Hexagonal Cu2GaBSi2 from first principles

The starting structure is that of LiBC (P6_3/mmc), with half of the B replaced by Ga and Li replaced by Cu and C replaced by Si in one ordered arrangement.

Method
The geometry is from PBEsol (VASP, 520 eV cutoff) under symmetry constraints. Values from the machine-learned potential PET-OMAD-S follow a separate relaxation.

Computing times, on virtual CPUs of a shared server
Method | k-points | One run
PBEsol (VASP) | 11×11×6 | 97 s on 1 CPU
PET-OMAD-S | n/a | under 1 s on 1 CPU
One run is the wall time to compute the 6-atom cell from scratch, at fixed geometry with those k-points, plus any analysis of its bands, orbitals and charges, which differs between methods.

A machine-learned potential finds that this structure, once disturbed, distorts and gains at least 468 meV per atom. The density of states is a broadened average over interpolated bands, and can be 20% or more from the value at the Fermi level itself.

Structure
The crystal is hexagonal, P-6m2 (No. 187), with a = 3.813 Å, c = 6.457 Å. Its sites are B 1d (1/3, 2/3, 1/2); Si 1b (0, 0, 1/2), 1c (1/3, 2/3, 0); Cu 2i (2/3, 1/3, 0.299); Ga 1a (0, 0, 0).

Properties
Property | PBEsol | PET-OMAD-S
Formation energy (eV/atom) | 0.612 | 0.615
Volume per atom (Å³) | 13.55 | 13.56
Density of states at E_F (states/eV per atom) | 0.27 | n/a

It has no band gap in PBEsol.

Stability
At 0 K, PET-OMAD-S finds it unstable, with imaginary vibration at the zone centre (down to 242i cm⁻¹). In PBEsol it is unstable against its elements.